Trigonal As2FeAlSe6 from first principles

As2FeAlSe6 was built from Bi2FeAlO6 (R3; itself made from BiFeO3 by substitution) by replacing Bi by As, then replacing O by Se.

Method
Structure relaxed by PBEsol in the program VASP. Also run on that structure: LDA (Quantum ESPRESSO).

Computing times, on virtual CPUs of a shared server
Method | k-points | One run
PBEsol (VASP) | 6×6×6 | not given
LDA (Quantum ESPRESSO) | 6×6×6 | 3.6 min on 8 CPUs
HSE06 (VASP) | 3×3×3 | not given
One run is the wall time to compute the 10-atom cell from scratch, at fixed geometry with those k-points, plus any analysis of its bands, orbitals and charges, which differs between methods.

A machine-learned potential finds that this structure, once disturbed, distorts and gains at least 92 meV per atom. The density of states is a broadened average over interpolated bands, and can be 20% or more from the value at the Fermi level itself. The spins were started parallel, and another order may lie lower.

Structure
data_As2FeAlSe6
_symmetry_space_group_name_H-M 'R3m'
_symmetry_Int_Tables_number 160
_cell_length_a 6.843
_cell_length_b 6.843
_cell_length_c 18.339
_cell_angle_alpha 90
_cell_angle_beta 90
_cell_angle_gamma 120
loop_
_atom_site_label
_atom_site_fract_x
_atom_site_fract_y
_atom_site_fract_z
Se1 0.3186 0.1593 0.1159
Se2 0.172 0.344 0.2765
Al1 0 0 0.707
Fe1 0 0 0.2101
As1 0 0 0.5266
As2 0 0 0.0328

Properties
Formation energy (eV/atom): PBEsol gives −0.076
Spin moment per atom (μB): PBEsol gives 0.29, LDA gives 0.26
Volume per atom (Å³): PBEsol gives 24.79
Density of states at E_F (states/eV per atom): PBEsol gives 0.51, LDA gives 0.59

It has no band gap in PBEsol, and the states at the Fermi level are mainly Fe d and Se p. Local-orbital PBE in the program CP2K has no result, as it didn't converge within the allowed steps.